Relaxed structures: La8RuIrPt2

One point defect at a time was put into La8RuIrPt2: La vacancy (next to 1 Ir and 2 Pt); Ru-on-Pt antisite; Ir-on-Pt antisite. The perfect cell has 24 atoms. Its lattice was held, and the atoms relaxed.

La8RuIrPt2 (P2/m), relaxed in r2SCAN:
{"group": "P2/m", "cell": {"a": 6.768, "b": 8.649, "c": 6.928, "beta": 91.52}, "sites": [["Ir", "1b", 0, 0.5, 0], ["La", "2m", 0.3471, 0, 0.2574], ["La", "2n", 0.3515, 0.5, 0.2584], ["La", "4o", 0.1527, 0.2467, 0.7825], ["Pt", "2l", 0.5, 0.2495, 0.5], ["Ru", "1a", 0, 0, 0]]}

A neutral La vacancy (next to 1 Ir and 2 Pt) in La8RuIrPt2 (P2/m), 24-atom cell, relaxed in r2SCAN:
23
Lattice="-6.6026 0 -6.9073 6.9325 0 -6.9443 6.7676 -8.649 -0.0185" pbc="T T T"
Ru 7.11 -8.646 -13.845
La 6.152 -6.429 -12.352
La 2.58 -4.325 -11.953
Pt 3.761 -6.464 -10.358
Pt 3.761 -2.185 -10.358
La 11.507 -8.584 -8.825
La -2.028 -0.065 -8.788
La 4.673 -4.325 -8.652
La 1.311 -6.529 -8.429
La 8.038 -6.53 -8.429
La 1.311 -2.12 -8.429
Ir 0.081 -4.325 -7.12
Ir 6.907 -4.325 -6.886
Ru 0.178 -0.003 -6.901
La 5.675 -6.495 -5.423
La -0.781 -2.22 -5.408
La 5.675 -2.154 -5.423
La 9.151 -8.531 -5.106
La -4.384 -0.118 -5.069
Pt 3.32 -6.521 -3.517
Pt 3.32 -2.128 -3.517
La 4.479 -4.325 -1.943
La 1.105 -2.119 -1.484

A neutral La vacancy (next to 1 Ir and 2 Pt) in La8RuIrPt2 (P2/m), 24-atom cell, relaxed in PBEsol:
23
Lattice="-6.5765 0 -6.7783 6.8711 0 -6.7822 6.7238 -8.4875 -0.0019" pbc="T T T"
Ru 7.019 -8.485 -13.536
La 6.105 -6.303 -12.039
La 2.57 -4.244 -11.745
Pt 3.735 -6.348 -10.127
Pt 3.735 -2.139 -10.127
La 11.38 -8.39 -8.574
La -2.068 -0.097 -8.57
La 4.56 -4.244 -8.356
La 1.271 -6.426 -8.324
La 7.938 -6.394 -8.283
La 1.271 -2.062 -8.324
Ir 0.123 -4.244 -6.978
Ru 0.148 -0.002 -6.754
Ir 6.843 -4.244 -6.703
La -0.766 -2.185 -5.257
La 5.654 -6.393 -5.227
La 5.654 -2.094 -5.227
La 9.103 -8.379 -5.033
La -4.344 -0.109 -5.029
Pt 3.258 -6.354 -3.468
Pt 3.258 -2.133 -3.468
La 4.449 -4.244 -1.84
La 1.067 -2.094 -1.501

A neutral Ru-on-Pt antisite in La8RuIrPt2 (P2/m), 24-atom cell, relaxed in r2SCAN:
24
Lattice="-6.6026 0 -6.9073 6.9325 0 -6.9443 6.7676 -8.649 -0.0185" pbc="T T T"
La 5.937 -6.522 -12.417
La 2.531 -4.328 -11.996
Pt 3.631 -6.491 -10.398
Pt 3.631 -2.18 -10.398
La 11.483 -8.571 -8.874
La 4.761 -8.645 -8.78
La 4.731 -4.328 -8.8
La 8.132 -6.506 -8.46
La 1.325 -6.522 -8.379
La 1.327 -2.159 -8.371
Ru 0.165 -8.632 -6.926
Ir 0.165 -4.352 -6.926
Ir 6.933 -4.315 -6.944
Ru 0.165 -0.043 -6.926
La -0.997 -2.159 -5.48
La 5.771 -2.104 -5.495
La 5.733 -6.506 -5.429
La 9.104 -8.645 -5.109
La 2.382 -8.571 -5.014
La 2.393 -4.402 -4.995
Ru 3.466 -6.469 -3.472
Pt 3.466 -2.128 -3.472
La 4.539 -4.402 -1.95
La 1.162 -2.104 -1.449

A neutral Ru-on-Pt antisite in La8RuIrPt2 (P2/m), 24-atom cell, relaxed in PBEsol:
24
Lattice="-6.5765 0 -6.7783 6.8711 0 -6.7822 6.7238 -8.4875 -0.0019" pbc="T T T"
La 5.882 -6.401 -12.084
La 2.498 -4.248 -11.788
Pt 3.583 -6.374 -10.171
Pt 3.583 -2.133 -10.171
La 11.377 -8.412 -8.601
La 4.667 -4.248 -8.555
La 4.693 -8.483 -8.526
La 1.284 -6.401 -8.259
La 8.048 -6.388 -8.327
La 1.288 -2.112 -8.25
Ru 0.147 -8.473 -6.78
Ir 0.147 -4.268 -6.78
Ir 6.871 -4.241 -6.782
Ru 0.147 -0.031 -6.78
La -0.993 -2.112 -5.31
La 5.728 -2.069 -5.311
La 5.694 -6.388 -5.237
La 9.049 -8.483 -5.039
La 2.365 -8.412 -4.963
La 2.375 -4.318 -4.936
Ru 3.436 -6.355 -3.391
Pt 3.436 -2.09 -3.391
La 4.496 -4.318 -1.846
La 1.143 -2.069 -1.471

A neutral Ir-on-Pt antisite in La8RuIrPt2 (P2/m), 24-atom cell, relaxed in r2SCAN:
24
Lattice="-6.6026 0 -6.9073 6.9325 0 -6.9443 6.7676 -8.649 -0.0185" pbc="T T T"
La 5.971 -6.518 -12.399
La 2.581 -4.327 -12.024
Pt 3.631 -6.491 -10.398
Pt 3.631 -2.175 -10.398
La 4.706 -8.646 -8.754
La 11.442 -8.6 -8.824
La 4.682 -4.327 -8.772
La 8.085 -6.51 -8.455
La 1.291 -6.518 -8.397
La 1.289 -2.15 -8.395
Ru 0.165 -8.643 -6.926
Ir 0.165 -4.339 -6.926
Ir 6.933 -4.318 -6.944
Ru 0.165 -0.027 -6.926
La -0.959 -2.15 -5.456
La 5.809 -2.111 -5.473
La 5.78 -6.51 -5.434
La 2.423 -8.6 -5.064
La 9.159 -8.646 -5.135
La 2.438 -4.371 -5.049
Ir 3.466 -6.485 -3.472
Pt 3.466 -2.138 -3.472
La 4.495 -4.371 -1.895
La 1.124 -2.111 -1.471

A neutral Ir-on-Pt antisite in La8RuIrPt2 (P2/m), 24-atom cell, relaxed in PBEsol:
24
Lattice="-6.5765 0 -6.7783 6.8711 0 -6.7822 6.7238 -8.4875 -0.0019" pbc="T T T"
La 5.902 -6.398 -12.071
La 2.532 -4.249 -11.809
Pt 3.583 -6.374 -10.171
Pt 3.583 -2.13 -10.171
La 11.354 -8.444 -8.558
La 4.654 -8.483 -8.505
La 4.634 -4.249 -8.534
La 1.264 -6.398 -8.271
La 8.015 -6.392 -8.316
La 1.262 -2.102 -8.272
Ru 0.147 -8.485 -6.78
Ir 0.147 -4.254 -6.78
Ir 6.871 -4.242 -6.782
Ru 0.147 -0.018 -6.78
La -0.967 -2.102 -5.288
La 5.755 -2.076 -5.29
La 5.728 -6.392 -5.249
La 9.088 -8.483 -5.059
La 2.388 -8.444 -5.007
La 2.4 -4.285 -4.982
Ir 3.436 -6.368 -3.391
Pt 3.436 -2.096 -3.391
La 4.471 -4.285 -1.8
La 1.116 -2.076 -1.492
